Relaxed structures: InAl2P3

In InAl2P3, every P atom was replaced by As or Sb. Each began in the structure of InAl2P3, and the atoms and the lattice relaxed within its symmetry.

InAl2Sb3 (Cm), relaxed in PBEsol (VASP):
{"group": "Cm", "cell": {"a": 16.472, "b": 4.432, "c": 10.579, "beta": 105.88}, "sites": [["Al", "2a", 0.0531, 0.5, 0.1104], ["Al", "2a", 0.1081, 0.5, 0.7239], ["Al", "2a", 0.3917, 0.5, 0.7755], ["Al", "2a", 0.447, 0.5, 0.3901], ["In", "2a", 0.2221, 0, 0.4467], ["In", "2a", 0.279, 0, 0.052], ["Sb", "2a", 0.0142, 0, 0.6507], ["Sb", "2a", 0.0642, 0, 0.2571], ["Sb", "2a", 0.1729, 0.5, 0.9837], ["Sb", "2a", 0.2362, 0.5, 0.6124], ["Sb", "2a", 0.3541, 0, 0.3248], ["Sb", "2a", 0.4073, 0, 0.9228]]}

InAl2As3 (Cm), held on the lattice of InAl2P3, relaxed in PBEsol (VASP):
{"group": "Cm", "cell": {"a": 14.695, "b": 3.953, "c": 9.433, "beta": 105.82}, "sites": [["Al", "2a", 0.0535, 0.5, 0.1123], ["Al", "2a", 0.1064, 0.5, 0.725], ["Al", "2a", 0.3928, 0.5, 0.7739], ["Al", "2a", 0.4463, 0.5, 0.3902], ["As", "2a", 0.0144, 0, 0.6491], ["As", "2a", 0.0617, 0, 0.2555], ["As", "2a", 0.1713, 0.5, 0.9839], ["As", "2a", 0.2359, 0.5, 0.6187], ["As", "2a", 0.3549, 0, 0.3255], ["As", "2a", 0.4108, 0, 0.9197], ["In", "2a", 0.2211, 0, 0.4472], ["In", "2a", 0.281, 0, 0.049]]}
